Relaxed structures: GeSi5N8

Shear strain was applied to GeSi5N8 between [010] and [001]. The strain is the decrease of the right angle between them, in hundredths of a radian. Indices refer to the conventional cell of the ordered crystal (Pm). On the hexagonal axes of the simpler crystal in which Si and Ge aren't told apart, [001] is of the type <11-20> and [010] is of the type <0001>. Only the atoms relaxed in the strained cells.

GeSi5N8 (Pm), +2.25% shear strain between [010] and [001], relaxed in PBEsol (VASP):
14
Lattice="-0.0429 -3.8126 6.6656 2.9404 0.033 0 0.0867 7.6979 -0.0056" pbc="T T T"
N 1.475 2.482 0.268
Si 2.945 2.51 1.189
Si 0.075 5.478 1.546
N 1.539 6.343 2.002
N 2.93 1.08 2.186
N 2.981 3.903 2.219
Si 1.466 0.263 2.691
Si 0.049 3.606 3.93
N 1.479 0.101 4.418
N 1.526 2.827 4.433
N 2.912 -2.495 4.65
Ge 1.432 -1.584 5.118
Si 1.51 1.453 5.505
N 0.039 1.479 6.465

GeSi5N8 (Pm), +4.5% shear strain between [010] and [001], relaxed in PBEsol (VASP):
14
Lattice="-0.0858 -3.8126 6.6656 2.9404 0.0661 0 0.1734 7.6979 -0.0056" pbc="T T T"
N 1.48 2.493 0.267
Si 2.949 2.541 1.188
Si 0.15 5.476 1.548
N 1.607 6.359 2.004
N 2.92 1.112 2.186
N 3.021 3.933 2.218
Si 1.462 0.279 2.691
Si 0.099 3.606 3.929
N 1.488 0.12 4.419
N 1.582 2.846 4.434
N -0.057 -2.526 4.647
Ge 1.395 -1.566 5.116
Si 1.551 1.472 5.506
N 0.078 1.481 6.467

GeSi5N8 (Pm), +6.75% shear strain between [010] and [001], relaxed in PBEsol (VASP):
14
Lattice="-0.1287 -3.8126 6.6656 2.9404 0.0991 -0.0001 0.2602 7.6979 -0.0056" pbc="T T T"
N 1.484 2.502 0.265
Si 2.953 2.57 1.187
Si 0.225 5.474 1.55
N 1.676 6.373 2.007
N 2.91 1.143 2.187
N 3.062 3.962 2.216
Si 1.458 0.295 2.692
Si 0.148 3.608 3.929
N 1.496 0.14 4.421
N 1.639 2.865 4.436
N -0.085 -2.522 4.641
Ge 1.358 -1.547 5.113
Si 1.591 1.492 5.507
N 0.118 1.486 6.469
